Relaxed structures: Na2TaVSe4

Films of Na2TaVSe4 with (11-20) faces were cut to different thicknesses. Each has the bulk's composition, and bare surfaces. The in-plane lattice was held at the bulk's, and all atoms relaxed.

The (11-20) surface of Na2TaVSe4 (P-6m2), 3.5 Å film, spin-polarized, relaxed in r2SCAN:
16
Lattice="14.7529 0 0 0 6.0746 0 0 0 14.7281" pbc="T T F"
Se 1.772 0.882 6.298
Se 12.981 0.882 6.298
Na 3.687 3.087 6.342
Na 11.066 3.087 6.342
Se 5.667 5.167 6.466
Se 9.086 5.167 6.466
V 7.376 0.596 7.375
Ta 0 2.393 7.375
V 7.376 3.633 7.353
Ta 0 5.431 7.353
Se 5.667 2.129 8.262
Se 9.086 2.129 8.262
Na 3.687 0.05 8.386
Na 11.066 0.05 8.386
Se 1.772 3.92 8.43
Se 12.981 3.92 8.43

The (11-20) surface of Na2TaVSe4 (P-6m2), 3.5 Å film, spin-polarized, relaxed in PBEsol:
16
Lattice="14.84 0 0 0 5.9864 0 0 0 14.7281" pbc="T T F"
Se 1.775 0.832 6.298
Se 13.065 0.832 6.298
Na 3.686 3.061 6.312
Na 11.154 3.061 6.312
Se 5.716 5.117 6.506
Se 9.125 5.117 6.506
V 7.42 3.601 7.35
V 7.42 0.607 7.378
Ta 0 2.325 7.373
Ta 0 5.318 7.355
Se 5.716 2.124 8.222
Se 9.125 2.124 8.222
Na 3.686 0.068 8.416
Na 11.154 0.068 8.416
Se 1.775 3.825 8.43
Se 13.065 3.825 8.43

The (11-20) surface of Na2TaVSe4 (P-6m2), 5.2 Å film, relaxed in r2SCAN:
24
Lattice="14.7529 0 0 0 6.0746 0 0 0 16.4562" pbc="T T F"
Se 1.816 0.869 6.206
Se 12.937 0.869 6.206
Na 3.824 2.991 6.315
Na 10.929 2.991 6.315
Se 5.643 5.199 6.301
Se 9.11 5.199 6.301
Ta 0 2.377 6.83
V 7.376 3.808 7.014
Na 3.743 0.022 8.228
Na 11.01 0.022 8.228
Ta 0 0.14 8.228
Se 5.849 2.08 8.228
Se 8.904 2.08 8.228
Se 1.639 4.013 8.228
Se 13.114 4.013 8.228
V 7.376 5.842 8.228
V 7.376 3.808 9.443
Ta 0 2.377 9.626
Na 3.824 2.991 10.141
Na 10.929 2.991 10.141
Se 5.643 5.199 10.156
Se 9.11 5.199 10.156
Se 1.816 0.869 10.251
Se 12.937 0.869 10.251

The (11-20) surface of Na2TaVSe4 (P-6m2), 5.2 Å film, relaxed in PBEsol:
24
Lattice="14.84 0 0 0 5.9864 0 0 0 16.4562" pbc="T T F"
Se 1.798 0.838 6.226
Se 13.042 0.838 6.226
Na 3.876 2.929 6.312
Na 10.964 2.929 6.312
Se 5.692 5.151 6.323
Se 9.148 5.151 6.323
Ta 0 2.372 6.831
V 7.42 3.751 7.015
Na 3.765 0.021 8.228
Na 11.075 0.021 8.228
Ta 0 0.138 8.228
Se 5.914 2.047 8.228
Se 8.926 2.047 8.228
Se 1.637 3.954 8.228
Se 13.203 3.954 8.228
V 7.42 5.75 8.228
V 7.42 3.751 9.442
Ta 0 2.372 9.625
Na 3.876 2.929 10.144
Na 10.964 2.929 10.144
Se 5.692 5.151 10.133
Se 9.148 5.151 10.133
Se 1.798 0.838 10.231
Se 13.042 0.838 10.231

The (11-20) surface of Na2TaVSe4 (P-6m2), 6.9 Å film, relaxed in r2SCAN:
32
Lattice="14.7529 0 0 0 6.0746 0 0 0 18.1843" pbc="T T F"
Na 3.904 2.933 6.146
Na 10.849 2.933 6.146
Se 1.775 0.923 6.262
Se 12.978 0.923 6.262
Se 5.719 5.059 6.327
Se 9.034 5.059 6.327
Ta 0 2.469 7.021
V 7.376 0.129 7.835
V 7.376 3.915 7.823
Na 3.753 0.01 8.064
Na 10.999 0.01 8.064
Se 1.716 4.038 8.14
Se 13.037 4.038 8.14
Ta 0 6.036 8.251
Se 5.857 2.024 8.434
Se 8.896 2.024 8.434
Se 5.857 5.062 9.75
Se 8.896 5.062 9.75
Ta 0 2.999 9.933
Se 1.716 1 10.045
Se 13.037 1 10.045
Na 3.753 3.047 10.12
Na 10.999 3.047 10.12
V 7.376 3.166 10.349
V 7.376 0.878 10.362
Ta 0 5.507 11.163
Se 5.719 2.022 11.858
Se 9.034 2.022 11.858
Se 1.775 3.96 11.922
Se 12.978 3.96 11.922
Na 3.904 5.97 12.039
Na 10.849 5.97 12.039

The (11-20) surface of Na2TaVSe4 (P-6m2), 6.9 Å film, relaxed in PBEsol:
32
Lattice="14.84 0 0 0 5.9864 0 0 0 18.1843" pbc="T T F"
Na 3.878 2.893 6.184
Na 10.962 2.893 6.184
Se 1.722 0.907 6.331
Se 13.118 0.907 6.331
Se 5.774 4.963 6.321
Se 9.066 4.963 6.321
Ta 0 2.563 7.049
V 7.42 0.113 7.812
V 7.42 3.826 7.8
Na 3.798 0.015 8.041
Na 11.043 0.015 8.041
Se 1.751 3.982 8.186
Se 13.089 3.982 8.186
Ta 0 5.93 8.255
Se 5.928 1.976 8.483
Se 8.912 1.976 8.483
Se 5.928 4.97 9.701
Se 8.912 4.97 9.701
Ta 0 2.936 9.929
Se 1.751 0.989 9.998
Se 13.089 0.989 9.998
Na 3.798 3.008 10.143
Na 11.043 3.008 10.143
V 7.42 0.833 10.384
V 7.42 3.106 10.373
Ta 0 5.556 11.136
Se 5.774 1.97 11.863
Se 9.066 1.97 11.863
Se 1.722 3.9 11.853
Se 13.118 3.9 11.853
Na 3.878 5.886 12
Na 10.962 5.886 12

The (11-20) surface of Na2TaVSe4 (P-6m2), 8.6 Å film, spin-polarized, relaxed in r2SCAN:
40
Lattice="14.7529 0 0 0 6.0746 0 0 0 19.9125" pbc="T T F"
Se 1.881 0.965 6.024
Se 12.872 0.965 6.024
Na 3.756 3.126 6.089
Na 10.997 3.126 6.089
Se 5.72 5.163 6.257
Se 9.033 5.163 6.257
V 7.376 3.486 6.825
Ta 0 2.222 6.855
V 7.376 0.107 8.01
Na 3.758 6.053 7.994
Na 10.995 6.053 7.994
Se 1.583 3.988 8.123
Se 13.17 3.988 8.123
Se 5.776 2.071 8.152
Se 8.976 2.071 8.152
Ta 0 0.096 8.445
Se 1.904 0.909 9.956
Se 12.848 0.909 9.956
Ta 0 2.735 9.956
V 7.376 3.027 9.956
Na 3.747 3.163 9.956
Na 11.006 3.163 9.956
Se 5.891 5.149 9.956
Se 8.862 5.149 9.956
Ta 0 0.096 11.467
Se 5.776 2.071 11.76
Se 8.976 2.071 11.76
Se 1.583 3.988 11.789
Se 13.17 3.988 11.789
V 7.376 0.107 11.902
Na 3.758 6.053 11.918
Na 10.995 6.053 11.918
Ta 0 2.222 13.058
V 7.376 3.486 13.088
Se 5.72 5.163 13.656
Se 9.033 5.163 13.656
Na 3.756 3.126 13.824
Na 10.997 3.126 13.824
Se 1.881 0.965 13.889
Se 12.872 0.965 13.889

The (11-20) surface of Na2TaVSe4 (P-6m2), 8.6 Å film, spin-polarized, relaxed in PBEsol (doubtful):
40
Lattice="14.84 0 0 0 5.9864 0 0 0 19.9125" pbc="T T F"
Se 1.854 0.885 6.094
Se 12.986 0.885 6.094
Na 3.816 2.974 6.172
Na 11.024 2.974 6.172
Se 5.71 5.095 6.293
Se 9.13 5.095 6.293
Ta 0 2.217 6.881
V 7.42 3.796 7.144
Na 3.748 0.021 8.022
Na 11.092 0.021 8.022
Se 1.59 3.925 8.144
Se 13.25 3.925 8.144
Se 5.914 2.048 8.184
Se 8.926 2.048 8.184
V 7.42 5.905 8.336
Ta 0 0.075 8.411
Se 1.859 0.887 9.956
Se 12.981 0.887 9.956
Ta 0 2.739 9.956
Na 3.782 3.027 9.956
Na 11.058 3.027 9.956
V 7.42 3.194 9.956
Se 5.776 5.106 9.956
Se 9.064 5.106 9.956
Ta 0 0.075 11.502
V 7.42 5.905 11.576
Se 5.914 2.048 11.729
Se 8.926 2.048 11.729
Se 1.59 3.925 11.768
Se 13.25 3.925 11.768
Na 3.748 0.021 11.891
Na 11.092 0.021 11.891
V 7.42 3.796 12.768
Ta 0 2.217 13.032
Se 5.71 5.095 13.62
Se 9.13 5.095 13.62
Na 3.816 2.974 13.741
Na 11.024 2.974 13.741
Se 1.854 0.885 13.818
Se 12.986 0.885 13.818
